Relaxed structures: YIrCoSi2

Films of YIrCoSi2 with (100) faces were cut to different thicknesses. Each has the bulk's composition, and bare surfaces. The in-plane lattice was held at the bulk's, and all atoms relaxed.

The (100) surface of YIrCoSi2 (I-4m2), 4.0 Å film, relaxed in PBE (VASP):
10
Lattice="9.9519 0 0 0 3.9742 0 0 0 14.9871" pbc="T T F"
Si 1.096 1.987 5.906
Co 2.205 0 6.233
Si 8.599 1.987 6.532
Y 5.396 1.987 6.892
Ir 7.584 0 7.196
Ir 2.608 1.987 7.791
Y 0.42 0 8.095
Si 3.623 0 8.455
Co 7.181 1.987 8.754
Si 6.072 0 9.081

The (100) surface of YIrCoSi2 (I-4m2), 6.0 Å film, relaxed in PBE (VASP):
15
Lattice="9.9519 0 0 0 3.9742 0 0 0 16.9742" pbc="T T F"
Si 1.299 1.987 6.4
Si 8.703 1.987 6.405
Co 2.406 0 6.644
Ir 7.495 0 6.568
Y 5.024 1.987 6.579
Si 3.738 0 8.487
Si 6.21 0 8.487
Y 9.935 0 8.487
Ir 2.492 1.987 8.487
Co 7.387 1.987 8.487
Co 2.406 0 10.33
Ir 7.495 0 10.406
Y 5.024 1.987 10.395
Si 1.299 1.987 10.575
Si 8.703 1.987 10.569

The (100) surface of YIrCoSi2 (I-4m2), 7.9 Å film, relaxed in PBE (VASP):
20
Lattice="9.9519 0 0 0 3.9742 0 0 0 18.9613" pbc="T T F"
Si 1.386 1.987 6.375
Si 8.691 1.987 6.354
Ir 7.474 0 6.542
Y 4.923 1.987 6.613
Co 2.453 0 6.698
Y 0 0 8.343
Co 7.423 1.987 8.44
Si 6.194 0 8.481
Ir 2.496 1.987 8.525
Si 3.744 0 8.59
Ir 7.472 0 10.436
Si 8.72 1.987 10.372
Co 2.447 0 10.521
Si 1.218 1.987 10.48
Y 4.976 1.987 10.618
Y 9.899 0 12.348
Co 7.429 1.987 12.264
Ir 2.498 1.987 12.42
Si 3.716 0 12.607
Si 6.361 0 12.586

The (100) surface of YIrCoSi2 (I-4m2), 9.9 Å film, relaxed in PBE (VASP):
25
Lattice="9.9519 0 0 0 3.9742 0 0 0 20.9484" pbc="T T F"
Si 1.381 1.987 6.342
Si 8.665 1.987 6.346
Ir 7.471 0 6.569
Y 4.993 1.987 6.573
Co 2.446 0 6.664
Y 9.944 0 8.355
Si 3.735 0 8.537
Si 6.206 0 8.505
Ir 2.478 1.987 8.495
Co 7.433 1.987 8.494
Co 2.451 0 10.474
Ir 7.487 0 10.474
Si 1.209 1.987 10.474
Y 4.971 1.987 10.474
Si 8.733 1.987 10.474
Si 3.735 0 12.412
Si 6.206 0 12.444
Ir 2.478 1.987 12.453
Co 7.433 1.987 12.454
Y 9.944 0 12.593
Co 2.446 0 14.284
Ir 7.471 0 14.379
Y 4.993 1.987 14.376
Si 1.381 1.987 14.606
Si 8.665 1.987 14.603
